Relaxed structures: CoPdNi2

A uniaxial stress strained CoPdNi2 along [100]. Positive strain is tensile. Indices refer to the conventional cell of the ordered crystal (C2/m). The atoms and the rest of the lattice relaxed, so that the only stress is the imposed one.

CoPdNi2 (C2/m), spin-polarized, relaxed in PBEsol (our DFT code):
{"group": "C2/m", "cell": {"a": 8.351, "b": 2.562, "c": 4.409, "beta": 100.53}, "sites": [["Co", "2a", 0, 0, 0], ["Ni", "4i", 0.2452, 0.5, 0.2346], ["Pd", "2d", 0, 0.5, 0.5]]}

CoPdNi2 (C2/m), -1% uniaxial strain along [100], spin-polarized, relaxed in PBE (VASP):
{"group": "C2/m", "cell": {"a": 8.394, "b": 2.604, "c": 4.497, "beta": 100.21}, "sites": [["Co", "2a", 0, 0, 0], ["Ni", "4i", 0.2455, 0.5, 0.2332], ["Pd", "2d", 0, 0.5, 0.5]]}

CoPdNi2 (C2/m), -1% uniaxial strain along [100], spin-polarized, relaxed in PBEsol (our DFT code):
{"group": "C2/m", "cell": {"a": 8.267, "b": 2.565, "c": 4.426, "beta": 100.24}, "sites": [["Co", "2a", 0, 0, 0], ["Ni", "4i", 0.2455, 0.5, 0.2336], ["Pd", "2d", 0, 0.5, 0.5]]}

CoPdNi2 (C2/m), +1% uniaxial strain along [100], spin-polarized, relaxed in PBE (VASP):
{"group": "C2/m", "cell": {"a": 8.563, "b": 2.599, "c": 4.464, "beta": 100.82}, "sites": [["Co", "2a", 0, 0, 0], ["Ni", "4i", 0.2449, 0.5, 0.2352], ["Pd", "2d", 0, 0.5, 0.5]]}

CoPdNi2 (C2/m), +1% uniaxial strain along [100], spin-polarized, relaxed in PBEsol (our DFT code):
{"group": "C2/m", "cell": {"a": 8.434, "b": 2.56, "c": 4.394, "beta": 100.86}, "sites": [["Co", "2a", 0, 0, 0], ["Ni", "4i", 0.2449, 0.5, 0.2355], ["Pd", "2d", 0, 0.5, 0.5]]}

CoPdNi2 (C2/m), +2% uniaxial strain along [100], spin-polarized, relaxed in PBE (VASP):
{"group": "C2/m", "cell": {"a": 8.648, "b": 2.596, "c": 4.45, "beta": 101.2}, "sites": [["Co", "2a", 0, 0, 0], ["Ni", "4i", 0.2445, 0.5, 0.2361], ["Pd", "2d", 0, 0.5, 0.5]]}

CoPdNi2 (C2/m), +2% uniaxial strain along [100], spin-polarized, relaxed in PBEsol (our DFT code):
{"group": "C2/m", "cell": {"a": 8.518, "b": 2.558, "c": 4.381, "beta": 101.23}, "sites": [["Co", "2a", 0, 0, 0], ["Ni", "4i", 0.2445, 0.5, 0.2364], ["Pd", "2d", 0, 0.5, 0.5]]}

CoPdNi2 (C2/m), +2% uniaxial strain along [100], other dimensions held, spin-polarized, relaxed in PBE (VASP):
{"group": "C2/m", "cell": {"a": 8.648, "b": 2.601, "c": 4.483, "beta": 100.7}, "sites": [["Co", "2a", 0, 0, 0], ["Ni", "4i", 0.2448, 0.5, 0.2354], ["Pd", "2d", 0, 0.5, 0.5]]}

CoPdNi2 (C2/m), +2% uniaxial strain along [100], other dimensions held, spin-polarized, relaxed in PBEsol (our DFT code):
{"group": "C2/m", "cell": {"a": 8.518, "b": 2.562, "c": 4.412, "beta": 100.74}, "sites": [["Co", "2a", 0, 0, 0], ["Ni", "4i", 0.2449, 0.5, 0.2358], ["Pd", "2d", 0, 0.5, 0.5]]}
